Relaxed structures: C6HF5O

A uniaxial stress strained C6HF5O along [100]. Positive strain is tensile. The atoms and the rest of the lattice relaxed, so that the only stress is the imposed one.

C6HF5O (Cc), -3% uniaxial strain along [100], other dimensions held, relaxed in r2SCAN+D3(BJ) (our DFT code):
{"group": "Cc", "cell": {"a": 20.518, "b": 5.641, "c": 16.164, "beta": 116.78}, "sites": [["C", "4a", 0.0226, 0.2326, 0.9822], ["C", "4a", 0.0545, 0.0282, 0.0313], ["C", "4a", 0.0613, 0.111, 0.7878], ["C", "4a", 0.0652, 0.3965, 0.9651], ["C", "4a", 0.0727, 0.4744, 0.7212], ["C", "4a", 0.1059, 0.2724, 0.7725], ["C", "4a", 0.1281, 0.014, 0.5615], ["C", "4a", 0.1388, 0.3523, 0.9953], ["C", "4a", 0.1715, 0.1462, 0.0431], ["C", "4a", 0.2784, 0.3188, 0.3119], ["C", "4a", 0.2851, 0.3044, 0.4012], ["C", "4a", 0.3062, 0.4913, 0.784], ["C", "4a", 0.3223, 0.4852, 0.4626], ["C", "4a", 0.3433, 0.3121, 0.8461], ["C", "4a", 0.351, 0.3246, 0.9358], ["C", "4a", 0.4556, 0.1474, 0.2056], ["C", "4a", 0.4872, 0.3507, 0.2556], ["C", "4a", 0.4987, 0.0143, 0.688], ["F", "4a", 0.0141, 0.1275, 0.5497], ["F", "4a", 0.035, 0.4084, 0.4168], ["F", "4a", 0.0919, 0.0832, 0.3381], ["F", "4a", 0.1134, 0.3665, 0.2041], ["F", "4a", 0.1576, 0.2116, 0.6087], ["F", "4a", 0.1791, 0.4904, 0.4764], ["F", "4a", 0.2429, 0.1469, 0.2516], ["F", "4a", 0.2959, 0.4787, 0.6965], ["F", "4a", 0.3301, 0.476, 0.5497], ["F", "4a", 0.3707, 0.1297, 0.82], ["F", "4a", 0.3845, 0.1064, 0.1749], ["F", "4a", 0.3855, 0.1526, 0.9962], ["F", "4a", 0.4473, 0.4921, 0.7744], ["F", "4a", 0.4515, 0.2297, 0.4509], ["F", "4a", 0.4687, 0.209, 0.6388], ["H", "4a", 0.1946, 0.0964, 0.8398], ["H", "4a", 0.2626, 0.1154, 0.4866], ["H", "4a", 0.2718, 0.2339, 0.0837], ["O", "4a", 0.1779, 0.2446, 0.8054], ["O", "4a", 0.2425, 0.0913, 0.0692], ["O", "4a", 0.2542, 0.118, 0.4223]]}

C6HF5O (Cc), -3% uniaxial strain along [100], other dimensions held, relaxed in rVV10 (our DFT code):
{"group": "Cc", "cell": {"a": 20.598, "b": 5.58, "c": 16.28, "beta": 116.71}, "sites": [["C", "4a", 0.0226, 0.2271, 0.9833], ["C", "4a", 0.0557, 0.0216, 0.0333], ["C", "4a", 0.0616, 0.1156, 0.7885], ["C", "4a", 0.0642, 0.3945, 0.9644], ["C", "4a", 0.0715, 0.483, 0.7196], ["C", "4a", 0.1056, 0.2791, 0.7714], ["C", "4a", 0.1295, 0.0181, 0.5626], ["C", "4a", 0.138, 0.3528, 0.9939], ["C", "4a", 0.1719, 0.1456, 0.0426], ["C", "4a", 0.2788, 0.3185, 0.3114], ["C", "4a", 0.2848, 0.3019, 0.4003], ["C", "4a", 0.3072, 0.4879, 0.7846], ["C", "4a", 0.322, 0.4844, 0.4623], ["C", "4a", 0.3445, 0.3075, 0.8475], ["C", "4a", 0.3515, 0.3221, 0.9367], ["C", "4a", 0.455, 0.1419, 0.2065], ["C", "4a", 0.4874, 0.3468, 0.2572], ["C", "4a", 0.4974, 0.0223, 0.6874], ["F", "4a", 0.0159, 0.1388, 0.5535], ["F", "4a", 0.0324, 0.4078, 0.4146], ["F", "4a", 0.0932, 0.0822, 0.3399], ["F", "4a", 0.1119, 0.3539, 0.2009], ["F", "4a", 0.1604, 0.2186, 0.6111], ["F", "4a", 0.1774, 0.4854, 0.4727], ["F", "4a", 0.243, 0.1437, 0.2499], ["F", "4a", 0.2972, 0.4724, 0.6967], ["F", "4a", 0.3289, 0.4737, 0.5497], ["F", "4a", 0.3728, 0.1201, 0.8223], ["F", "4a", 0.3832, 0.1009, 0.1765], ["F", "4a", 0.3862, 0.1469, 0.9984], ["F", "4a", 0.448, 0.4921, 0.7779], ["F", "4a", 0.4507, 0.2371, 0.4526], ["F", "4a", 0.4664, 0.2207, 0.6372], ["H", "4a", 0.1954, 0.1017, 0.8387], ["H", "4a", 0.2611, 0.1046, 0.4849], ["H", "4a", 0.2729, 0.2373, 0.0828], ["O", "4a", 0.1779, 0.2518, 0.8031], ["O", "4a", 0.2433, 0.0912, 0.0678], ["O", "4a", 0.2529, 0.1114, 0.4203]]}

C6HF5O (Cc), -3% uniaxial strain along [100], other dimensions held, relaxed in r2SCAN+D3(BJ)-ATM (our DFT code):
{"group": "Cc", "cell": {"a": 20.571, "b": 5.662, "c": 16.212, "beta": 116.84}, "sites": [["C", "4a", 0.0012, 0.4878, 0.8119], ["C", "4a", 0.0127, 0.1487, 0.2445], ["C", "4a", 0.0443, 0.3511, 0.2944], ["C", "4a", 0.1491, 0.1742, 0.5644], ["C", "4a", 0.1569, 0.1864, 0.6539], ["C", "4a", 0.1778, 0.0152, 0.0377], ["C", "4a", 0.194, 0.0077, 0.7158], ["C", "4a", 0.2149, 0.1954, 0.0988], ["C", "4a", 0.2217, 0.1813, 0.188], ["C", "4a", 0.3285, 0.3538, 0.4569], ["C", "4a", 0.3611, 0.1483, 0.5046], ["C", "4a", 0.3719, 0.4868, 0.9387], ["C", "4a", 0.3942, 0.2288, 0.7274], ["C", "4a", 0.4273, 0.0275, 0.7787], ["C", "4a", 0.4345, 0.1039, 0.5347], ["C", "4a", 0.4388, 0.3894, 0.7122], ["C", "4a", 0.4453, 0.4708, 0.4688], ["C", "4a", 0.4771, 0.2669, 0.5177], ["F", "4a", 0.0312, 0.2938, 0.8611], ["F", "4a", 0.0481, 0.2711, 0.0489], ["F", "4a", 0.0525, 0.0079, 0.7258], ["F", "4a", 0.1147, 0.3456, 0.5042], ["F", "4a", 0.1152, 0.392, 0.3251], ["F", "4a", 0.1297, 0.3681, 0.68], ["F", "4a", 0.1699, 0.0242, 0.9507], ["F", "4a", 0.2043, 0.0199, 0.8031], ["F", "4a", 0.2572, 0.3526, 0.2481], ["F", "4a", 0.3208, 0.0082, 0.0234], ["F", "4a", 0.3426, 0.2896, 0.8917], ["F", "4a", 0.3867, 0.131, 0.2956], ["F", "4a", 0.4082, 0.417, 0.162], ["F", "4a", 0.4646, 0.0908, 0.0828], ["F", "4a", 0.4857, 0.3741, 0.9505], ["H", "4a", 0.2285, 0.2666, 0.4167], ["H", "4a", 0.2373, 0.383, 0.0135], ["H", "4a", 0.3057, 0.4042, 0.6602], ["O", "4a", 0.2457, 0.3812, 0.0776], ["O", "4a", 0.2577, 0.4086, 0.4308], ["O", "4a", 0.3223, 0.2565, 0.6944]]}

C6HF5O (Cc), -3% uniaxial strain along [100], other dimensions held, relaxed in HSE06+D3(BJ) (our DFT code):
{"group": "Cc", "cell": {"a": 20.883, "b": 5.792, "c": 16.628, "beta": 117.17}, "sites": [["C", "4a", 0.0259, 0.2369, 0.985], ["C", "4a", 0.0572, 0.0365, 0.0318], ["C", "4a", 0.0612, 0.1071, 0.7877], ["C", "4a", 0.0674, 0.3938, 0.9669], ["C", "4a", 0.0712, 0.4595, 0.7216], ["C", "4a", 0.1043, 0.2633, 0.7715], ["C", "4a", 0.1293, 0.0075, 0.5592], ["C", "4a", 0.1394, 0.3479, 0.9944], ["C", "4a", 0.1715, 0.1467, 0.0403], ["C", "4a", 0.2771, 0.3183, 0.3121], ["C", "4a", 0.2839, 0.2996, 0.3988], ["C", "4a", 0.3052, 0.496, 0.7868], ["C", "4a", 0.321, 0.4723, 0.4601], ["C", "4a", 0.3421, 0.3248, 0.8488], ["C", "4a", 0.3497, 0.3414, 0.9357], ["C", "4a", 0.4567, 0.1582, 0.2084], ["C", "4a", 0.4884, 0.3553, 0.2572], ["C", "4a", 0.4985, 0.0014, 0.1904], ["F", "4a", 0.018, 0.1128, 0.5505], ["F", "4a", 0.038, 0.4154, 0.4214], ["F", "4a", 0.0914, 0.0817, 0.3357], ["F", "4a", 0.1102, 0.3873, 0.2038], ["F", "4a", 0.1579, 0.2003, 0.6037], ["F", "4a", 0.1785, 0.4983, 0.9752], ["F", "4a", 0.242, 0.1555, 0.2521], ["F", "4a", 0.2957, 0.4807, 0.7026], ["F", "4a", 0.3287, 0.4589, 0.5441], ["F", "4a", 0.3691, 0.1462, 0.8251], ["F", "4a", 0.3839, 0.178, 0.9957], ["F", "4a", 0.3872, 0.1188, 0.1794], ["F", "4a", 0.4498, 0.4931, 0.776], ["F", "4a", 0.4568, 0.2223, 0.4575], ["F", "4a", 0.4687, 0.1871, 0.643], ["H", "4a", 0.1923, 0.0934, 0.836], ["H", "4a", 0.2615, 0.1136, 0.4803], ["H", "4a", 0.2708, 0.2271, 0.0819], ["O", "4a", 0.1749, 0.2356, 0.8018], ["O", "4a", 0.2407, 0.0914, 0.064], ["O", "4a", 0.2538, 0.1167, 0.4183]]}

C6HF5O (Cc), -3% uniaxial strain along [100], other dimensions held, relaxed in LDA (CP2K):
{"group": "Cc", "cell": {"a": 20.033, "b": 5.399, "c": 15.751, "beta": 115.95}, "sites": [["C", "4a", 0.021, 0.2225, 0.9813], ["C", "4a", 0.0543, 0.0127, 0.0326], ["C", "4a", 0.0628, 0.1186, 0.7895], ["C", "4a", 0.0634, 0.3946, 0.962], ["C", "4a", 0.0725, 0.4955, 0.7188], ["C", "4a", 0.1074, 0.2884, 0.7723], ["C", "4a", 0.1293, 0.0265, 0.5629], ["C", "4a", 0.1384, 0.3541, 0.9926], ["C", "4a", 0.1723, 0.1423, 0.0424], ["C", "4a", 0.2784, 0.3039, 0.3102], ["C", "4a", 0.2835, 0.2853, 0.4007], ["C", "4a", 0.3074, 0.4973, 0.7829], ["C", "4a", 0.3208, 0.4719, 0.4639], ["C", "4a", 0.3446, 0.3126, 0.847], ["C", "4a", 0.3508, 0.3289, 0.9377], ["C", "4a", 0.4543, 0.1381, 0.2051], ["C", "4a", 0.4874, 0.3466, 0.257], ["C", "4a", 0.4972, 0.0322, 0.6855], ["F", "4a", 0.0139, 0.151, 0.5531], ["F", "4a", 0.0315, 0.4054, 0.4113], ["F", "4a", 0.0947, 0.081, 0.3421], ["F", "4a", 0.1132, 0.3368, 0.1999], ["F", "4a", 0.1603, 0.2294, 0.6124], ["F", "4a", 0.1783, 0.4801, 0.4715], ["F", "4a", 0.2431, 0.1262, 0.2476], ["F", "4a", 0.2979, 0.4817, 0.6937], ["F", "4a", 0.3273, 0.4606, 0.5524], ["F", "4a", 0.3735, 0.1211, 0.8217], ["F", "4a", 0.3817, 0.0989, 0.1748], ["F", "4a", 0.3848, 0.1499, 0], ["F", "4a", 0.4478, 0.4869, 0.778], ["F", "4a", 0.4485, 0.2415, 0.4498], ["F", "4a", 0.4656, 0.2326, 0.634], ["H", "4a", 0.2003, 0.1102, 0.8439], ["H", "4a", 0.2588, 0.0665, 0.4876], ["H", "4a", 0.2773, 0.2331, 0.0939], ["O", "4a", 0.1803, 0.2646, 0.8051], ["O", "4a", 0.2448, 0.0877, 0.0674], ["O", "4a", 0.2507, 0.0914, 0.4201]]}
